Relaxed structures: CaYSe2

In CaYSe2, one Se atom in 14 was replaced by P or Cl. All runs used one cell of 28 atoms, in which the atoms and the lattice relaxed.

CaYSe2 (R-3m), relaxed in r2SCAN+D3(BJ):
{"group": "R-3m", "cell": {"a": 4.07, "c": 20.316}, "sites": [["Ca", "3a", 0, 0, 0], ["Se", "6c", 0, 0, 0.249], ["Y", "3b", 0, 0, 0.5]]}

CaYSe2 (R-3m), relaxed in HISS:
{"group": "R-3m", "cell": {"a": 4.084, "c": 20.426}, "sites": [["Ca", "3a", 0, 0, 0], ["Se", "6c", 0, 0, 0.2485], ["Y", "3b", 0, 0, 0.5]]}

CaYSe2 (R-3m), relaxed in HSE06:
{"group": "R-3m", "cell": {"a": 4.085, "c": 20.441}, "sites": [["Ca", "3a", 0, 0, 0], ["Se", "6c", 0, 0, 0.2486], ["Y", "3b", 0, 0, 0.5]]}

P substituting for Se in CaYSe2 (R-3m), 1 in 14, relaxed in r2SCAN:
{"group": "R3", "cell": {"a": 10.844, "c": 20.396}, "sites": [["Ca", "3a", 0, 0, 0.9993], ["Ca", "9b", 0.0456, 0.8156, 0.6694], ["Ca", "9b", 0.1421, 0.428, 0.9999], ["P", "3a", 0, 0, 0.7526], ["Se", "3a", 0, 0, 0.2488], ["Se", "9b", 0.0463, 0.807, 0.9164], ["Se", "9b", 0.0472, 0.8104, 0.418], ["Se", "9b", 0.1402, 0.4277, 0.2471], ["Se", "9b", 0.1434, 0.4297, 0.7514], ["Y", "3a", 0, 0, 0.5005], ["Y", "9b", 0.0469, 0.8089, 0.1666], ["Y", "9b", 0.1511, 0.4389, 0.4974]]}

P substituting for Se in CaYSe2 (R-3m), 1 in 14, relaxed in PBEsol:
{"group": "R3", "cell": {"a": 10.707, "c": 20.165}, "sites": [["Ca", "3a", 0, 0, 0.9994], ["Ca", "9b", 0.0455, 0.8152, 0.6692], ["Ca", "9b", 0.1422, 0.428, 0.9999], ["P", "3a", 0, 0, 0.7525], ["Se", "3a", 0, 0, 0.2489], ["Se", "9b", 0.0462, 0.807, 0.9164], ["Se", "9b", 0.0473, 0.8103, 0.4179], ["Se", "9b", 0.1401, 0.4277, 0.2473], ["Se", "9b", 0.1434, 0.4295, 0.7513], ["Y", "3a", 0, 0, 0.5005], ["Y", "9b", 0.0472, 0.8091, 0.1666], ["Y", "9b", 0.1503, 0.438, 0.4976]]}

P substituting for Se in CaYSe2 (R-3m), 1 in 14, relaxed in r2SCAN+D3(BJ):
{"group": "R3", "cell": {"a": 10.777, "c": 20.268}, "sites": [["Ca", "3a", 0, 0, 0.0006], ["Ca", "9b", 0.0474, 0.2386, 0.6668], ["Ca", "9b", 0.1488, 0.7122, 0.9974], ["P", "3a", 0, 0, 0.2476], ["Se", "3a", 0, 0, 0.751], ["Se", "9b", 0.0458, 0.239, 0.4193], ["Se", "9b", 0.0472, 0.2371, 0.9155], ["Se", "9b", 0.1403, 0.7129, 0.7501], ["Se", "9b", 0.1437, 0.7139, 0.2488], ["Y", "3a", 0, 0, 0.4995], ["Y", "9b", 0.0456, 0.2282, 0.1692], ["Y", "9b", 0.1424, 0.7137, 0.5]]}

P substituting for Se in CaYSe2 (R-3m), 1 in 14, relaxed in HISS:
{"group": "R3", "cell": {"a": 10.812, "c": 20.393}, "sites": [["Ca", "3a", 0, 0, 0.9993], ["Ca", "9b", 0.0456, 0.8158, 0.6696], ["Ca", "9b", 0.142, 0.4279, 0.9999], ["P", "3a", 0, 0, 0.7526], ["Se", "3a", 0, 0, 0.2486], ["Se", "9b", 0.0463, 0.8069, 0.9162], ["Se", "9b", 0.0471, 0.8105, 0.4183], ["Se", "9b", 0.1401, 0.4276, 0.2467], ["Se", "9b", 0.1434, 0.4298, 0.7518], ["Y", "3a", 0, 0, 0.5004], ["Y", "9b", 0.0466, 0.8087, 0.1666], ["Y", "9b", 0.1514, 0.4392, 0.4974]]}

P substituting for Se in CaYSe2 (R-3m), 1 in 14, relaxed in HSE06:
{"group": "R3", "cell": {"a": 10.815, "c": 20.407}, "sites": [["Ca", "3a", 0, 0, 0.9993], ["Ca", "9b", 0.0456, 0.8158, 0.6696], ["Ca", "9b", 0.142, 0.4279, 0.9999], ["P", "3a", 0, 0, 0.7526], ["Se", "3a", 0, 0, 0.2486], ["Se", "9b", 0.0462, 0.8069, 0.9162], ["Se", "9b", 0.0472, 0.8105, 0.4182], ["Se", "9b", 0.1401, 0.4276, 0.2468], ["Se", "9b", 0.1434, 0.4298, 0.7517], ["Y", "3a", 0, 0, 0.5004], ["Y", "9b", 0.0466, 0.8087, 0.1666], ["Y", "9b", 0.1513, 0.4391, 0.4974]]}

Cl substituting for Se in CaYSe2 (R-3m), 1 in 14, relaxed in r2SCAN:
{"group": "R3", "cell": {"a": 10.819, "c": 20.406}, "sites": [["Ca", "3a", 0, 0, 0.9989], ["Ca", "9b", 0.0483, 0.2376, 0.6666], ["Ca", "9b", 0.1383, 0.7162, 0.0027], ["Cl", "3a", 0, 0, 0.2467], ["Se", "3a", 0, 0, 0.7517], ["Se", "9b", 0.0493, 0.2397, 0.916], ["Se", "9b", 0.0495, 0.2366, 0.4154], ["Se", "9b", 0.1416, 0.7154, 0.2493], ["Se", "9b", 0.1461, 0.7152, 0.753], ["Y", "3a", 0, 0, 0.5003], ["Y", "9b", 0.0494, 0.2508, 0.1646], ["Y", "9b", 0.1437, 0.7174, 0.4999]]}

Cl substituting for Se in CaYSe2 (R-3m), 1 in 14, relaxed in PBEsol:
{"group": "R3", "cell": {"a": 10.677, "c": 20.187}, "sites": [["Ca", "3a", 0, 0, 0.0009], ["Ca", "9b", 0.0491, 0.8056, 0.6645], ["Ca", "9b", 0.144, 0.429, 0.9999], ["Cl", "3a", 0, 0, 0.7533], ["Se", "3a", 0, 0, 0.2485], ["Se", "9b", 0.0482, 0.812, 0.9142], ["Se", "9b", 0.0488, 0.8085, 0.4174], ["Se", "9b", 0.1427, 0.427, 0.7506], ["Se", "9b", 0.1456, 0.4299, 0.2508], ["Y", "3a", 0, 0, 0.4995], ["Y", "9b", 0.0498, 0.8103, 0.1667], ["Y", "9b", 0.1343, 0.4187, 0.5018]]}

Cl substituting for Se in CaYSe2 (R-3m), 1 in 14, relaxed in r2SCAN+D3(BJ):
{"group": "R3", "cell": {"a": 10.749, "c": 20.286}, "sites": [["Ca", "3a", 0, 0, 0.999], ["Ca", "9b", 0.0484, 0.2377, 0.6667], ["Ca", "9b", 0.1388, 0.7159, 0.0023], ["Cl", "3a", 0, 0, 0.2474], ["Se", "3a", 0, 0, 0.7514], ["Se", "9b", 0.0492, 0.2367, 0.4155], ["Se", "9b", 0.0492, 0.2397, 0.9162], ["Se", "9b", 0.1417, 0.7155, 0.2494], ["Se", "9b", 0.1457, 0.715, 0.7526], ["Y", "3a", 0, 0, 0.5004], ["Y", "9b", 0.049, 0.249, 0.1647], ["Y", "9b", 0.1438, 0.7171, 0.4999]]}

Cl substituting for Se in CaYSe2 (R-3m), 1 in 14, relaxed in HISS:
{"group": "R3", "cell": {"a": 10.793, "c": 20.398}, "sites": [["Ca", "3a", 0, 0, 0.9988], ["Ca", "9b", 0.0482, 0.2374, 0.6664], ["Ca", "9b", 0.1382, 0.7165, 0.0031], ["Cl", "3a", 0, 0, 0.2449], ["Se", "3a", 0, 0, 0.7524], ["Se", "9b", 0.0498, 0.2396, 0.9159], ["Se", "9b", 0.0499, 0.2364, 0.4151], ["Se", "9b", 0.1413, 0.7153, 0.2492], ["Se", "9b", 0.1471, 0.7158, 0.7538], ["Y", "3a", 0, 0, 0.5001], ["Y", "9b", 0.0501, 0.2536, 0.1646], ["Y", "9b", 0.1438, 0.7192, 0.4999]]}

Cl substituting for Se in CaYSe2 (R-3m), 1 in 14, relaxed in HSE06:
{"group": "R3", "cell": {"a": 10.799, "c": 20.413}, "sites": [["Ca", "3a", 0, 0, 0.9987], ["Ca", "9b", 0.0483, 0.2373, 0.6664], ["Ca", "9b", 0.1381, 0.7166, 0.0032], ["Cl", "3a", 0, 0, 0.2451], ["Se", "3a", 0, 0, 0.7524], ["Se", "9b", 0.0495, 0.2395, 0.9159], ["Se", "9b", 0.0501, 0.2365, 0.415], ["Se", "9b", 0.1413, 0.7153, 0.2493], ["Se", "9b", 0.1473, 0.7158, 0.7537], ["Y", "3a", 0, 0, 0.5001], ["Y", "9b", 0.0503, 0.2541, 0.1645], ["Y", "9b", 0.1435, 0.7188, 0.4998]]}
